Relaxed structures: LiPb

In LiPb, every Li atom was replaced by Zn or In. Each began in the structure of LiPb, and the atoms and the lattice relaxed within its symmetry.

LiPb (Pm-3m), relaxed in PBE (VASP):
{"group": "Pm-3m", "cell": {"a": 3.564}, "sites": [["Li", "1b", 0.5, 0.5, 0.5], ["Pb", "1a", 0, 0, 0]]}

ZnPb (Pm-3m), relaxed in PBE (VASP):
{"group": "Pm-3m", "cell": {"a": 3.661}, "sites": [["Pb", "1a", 0, 0, 0], ["Zn", "1b", 0.5, 0.5, 0.5]]}

InPb (Pm-3m), relaxed in PBE (VASP):
{"group": "Pm-3m", "cell": {"a": 3.91}, "sites": [["In", "1b", 0.5, 0.5, 0.5], ["Pb", "1a", 0, 0, 0]]}

InPb (Pm-3m), relaxed in PBEsol (GPAW):
{"group": "Pm-3m", "cell": {"a": 3.819}, "sites": [["In", "1b", 0.5, 0.5, 0.5], ["Pb", "1a", 0, 0, 0]]}

InPb (Pm-3m), relaxed in r2SCAN (GPAW):
{"group": "Pm-3m", "cell": {"a": 3.861}, "sites": [["In", "1b", 0.5, 0.5, 0.5], ["Pb", "1a", 0, 0, 0]]}

InPb (Pm-3m), held on the lattice of LiPb, relaxed in PBE (VASP):
{"group": "Pm-3m", "cell": {"a": 3.564}, "sites": [["In", "1b", 0.5, 0.5, 0.5], ["Pb", "1a", 0, 0, 0]]}
